Computed properties of MgPtTiO4 (Imma)

The starting structure is that of MgV2O4 (Fd-3m), with V replaced by equal parts of Pt and Ti in one ordered arrangement.

Structure relaxed by PBEsol in the program Quantum ESPRESSO. Also run on that structure: rSCAN (VASP). Relaxed separately: the machine-learned potential MACE-MPA-0.

Computing times, on virtual CPUs of a shared server
Method | k-points | One run
PBEsol (Quantum ESPRESSO) | 7×7×7 | 6.3 min on 8 CPUs
rSCAN (VASP) | 7×7×7 | not given
MACE-MPA-0 | n/a | under 1 s on 1 CPU
One run is the wall time to compute the 14-atom cell from scratch, at fixed geometry with those k-points, plus any analysis of its bands, orbitals and charges, which differs between methods.

A machine-learned potential finds that this structure, once disturbed, distorts and gains at least 14 meV per atom. Spin-orbit coupling is left out of the properties listed below, though the crystal holds Pt.

Method | Band gap (eV) | Formation energy (eV/atom) | Volume per atom (Å³) | Bulk modulus (GPa)
PBEsol | 0.00 | −2.044 | 11.85 | n/a
MACE-MPA-0 | n/a | −2.095 | 12.12 | 100
rSCAN | 0.20 | n/a | n/a | n/a

It has no band gap in PBEsol.

At 0 K, MACE-MPA-0 finds it unstable, with imaginary vibration at the zone centre (down to 174i cm⁻¹).

The crystal is orthorhombic (Imma). Its primitive cell in extended XYZ format, in Å:
14
Lattice="4.9242 -2.9521 2.8535 4.9242 2.9521 -2.8535 -4.9242 2.9521 2.8535" pbc="T T T"
O 5.279 1.662 -1.427
O 4.569 1.662 1.427
O -2.847 2.952 2.752
O 2.077 0 2.955
O 7.772 0 0.102
O 2.847 2.952 -0.102
O -0.355 1.29 4.28
O 0.355 1.29 1.427
Mg 3.461 0 1.427
Mg 1.464 2.952 1.427
Ti 0 0 0
Ti 0 0 2.854
Pt 2.462 1.476 -1.427
Pt -2.462 1.476 1.427

Mg has 4 O at 2.00 to 2.06 Å; Ti has 6 O at 1.96 to 2.08 Å; Pt has 4 O at 2.02 Å.